LaYSe3 (Pnma)

This crystal was modelled from LaLuO3 (Pnma) by replacing O by Se, then replacing Lu by Y.

How was it computed?
Structure relaxed by r2SCAN in our DFT code. Also run on that structure: the hybrid HSE06 (our DFT code). Relaxed separately: PBEsol (our DFT code) and the machine-learned potential PET-OMat-S+D3(BJ).

Computing times, on virtual CPUs of a shared AMD EPYC server
Method | k-points | One run
r2SCAN (our DFT code) | 3×2×3 | 1.9 min on 2 CPUs
PBEsol (our DFT code) | 3×2×3 | 80 s on 1 CPU
mBEEF (VASP) | 3×2×3 | not given
r2SCAN+SOC (our DFT code) | 3×2×3 | 81 s on 6 CPUs
DD-RSH-CAM (VASP) | 2×1×2 | not given
HSE06 (our DFT code) | 3×2×3 | 2.2 min on 4 CPUs
PET-OMat-S+D3(BJ) | n/a | under 1 s on 1 CPU
One run is the wall time to compute the 20-atom cell from scratch, at fixed geometry with those k-points, plus any analysis of its bands, orbitals and charges, which differs between methods. One run of DD-RSH-CAM (VASP) leaves out the run for its permittivity. Semilocal runs correct the energies, forces and stresses of HSE06 (our DFT code) for a coarse k-mesh, and a single run's time leaves them out.

The HSE06 k-mesh is coarse, which can put its gap about 0.05 eV off.

Where are the atoms?
{"space_group": "Pnma (No. 62)", "abc_angstrom": [7.763, 10.46, 7.035], "angles": [90, 90, 90], "sites": [["Se", "4c", 0.0524, 0.75, 0.1462], ["Se", "8d", 0.315, 0.0713, 0.1745], ["La", "4c", 0.0989, 0.25, 0.4604], ["Y", "4a", 0, 0, 0]]}

La has 6 Se at 3.01 to 3.22 Å; Y has 6 Se at 2.80 to 2.84 Å.

What does the calculation predict?
Property | Method and value
Band gap (eV) | r2SCAN gives 2.22, HSE06 gives 2.68, PBEsol gives 1.67
Formation energy (eV/atom) | r2SCAN gives −2.274, PBEsol gives −1.951, PET-OMat-S+D3(BJ) gives −1.987
Volume per atom (Å³) | r2SCAN gives 28.56, PBEsol gives 27.33, PET-OMat-S+D3(BJ) gives 27.49
Mean static permittivity | r2SCAN gives 19.9, PBEsol gives 21.4
Bulk modulus (GPa) | PBEsol gives 57, PET-OMat-S+D3(BJ) gives 57
Harmonic-mean electron mass (m_e) | HSE06 gives 1.089
Harmonic-mean hole mass (m_e) | r2SCAN gives 0.46, HSE06 gives 0.43, PBEsol gives 0.39

In r2SCAN the valence edge is mainly Se p. mBEEF in the program VASP disagrees on the harmonic-mean electron mass, giving 1.810 m_e.

What is known of its stability?
At 0 K, r2SCAN finds no imaginary vibration at the zone centre.